Relaxed structures: Mn4FeAl5

Films of Mn4FeAl5 were cut with (110) or (101) faces. Each has the bulk's composition, and bare surfaces. Indices refer to the conventional cell of the ordered crystal (P4/mmm). The in-plane lattice was held at the bulk's, and all atoms relaxed.

The (110) surface of Mn4FeAl5 (P4/mmm), 7.9 Å film, spin-polarized, relaxed in PBEsol:
40
Lattice="16.0528 0 0 0 3.9354 0 0 0 18.9027" pbc="T T F"
Al 1.449 0 6.26
Al 14.604 0 6.26
Al 4.688 0 6.417
Al 11.364 0 6.417
Al 8.026 0 6.489
Fe 0 1.968 6.532
Mn 3.026 1.968 6.554
Mn 6.338 1.968 6.632
Mn 9.715 1.968 6.632
Mn 13.026 1.968 6.554
Fe 0 0 8.33
Mn 3.01 0 8.422
Mn 13.043 0 8.422
Mn 6.318 0 8.483
Mn 9.735 0 8.483
Al 1.416 1.968 8.517
Al 4.641 1.968 8.489
Al 8.026 1.968 8.498
Al 11.412 1.968 8.489
Al 14.637 1.968 8.517
Al 1.416 0 10.385
Al 4.641 0 10.413
Al 8.026 0 10.405
Al 11.412 0 10.413
Al 14.637 0 10.385
Mn 6.318 1.968 10.419
Mn 9.735 1.968 10.419
Mn 3.01 1.968 10.481
Mn 13.043 1.968 10.481
Fe 0 1.968 10.572
Mn 3.026 0 12.348
Mn 6.338 0 12.27
Mn 9.715 0 12.27
Mn 13.026 0 12.348
Fe 0 0 12.37
Al 8.026 1.968 12.414
Al 4.688 1.968 12.485
Al 11.364 1.968 12.485
Al 1.449 1.968 12.643
Al 14.604 1.968 12.643

The (101) surface of Mn4FeAl5 (P4/mmm), 11.0 Å film, spin-polarized, relaxed in PBEsol:
40
Lattice="16.2922 0 0 0 2.7827 0 0 0 23.4819" pbc="T T F"
Al 1.102 1.391 6.497
Mn 9.701 0 6.755
Mn 12.972 0 6.861
Al 4.406 1.391 7.169
Fe 15.531 0 7.375
Al 7.68 1.391 7.597
Mn 2.512 0 8.081
Al 11.194 1.391 8.287
Mn 5.826 0 8.711
Al 14.028 1.391 8.787
Al 0.552 1.391 9.104
Mn 9.186 0 9.319
Al 3.92 1.391 9.756
Mn 12.315 0 10.073
Fe 15.273 0 10.298
Al 7.257 1.391 10.347
Mn 2.003 0 10.739
Al 10.472 1.391 11.06
Mn 5.356 0 11.399
Al 13.759 1.391 11.596
Al 0.157 1.391 11.886
Mn 8.561 0 12.083
Al 3.445 1.391 12.422
Mn 11.914 0 12.742
Al 6.659 1.391 13.135
Fe 14.935 0 13.184
Mn 1.601 0 13.409
Al 9.997 1.391 13.726
Mn 4.73 0 14.163
Al 13.365 1.391 14.377
Al 16.181 1.391 14.694
Mn 8.09 0 14.77
Al 2.723 1.391 15.195
Mn 11.404 0 15.401
Al 6.236 1.391 15.885
Fe 14.678 0 16.107
Al 9.51 1.391 16.313
Mn 0.945 0 16.621
Mn 4.215 0 16.727
Al 12.814 1.391 16.985
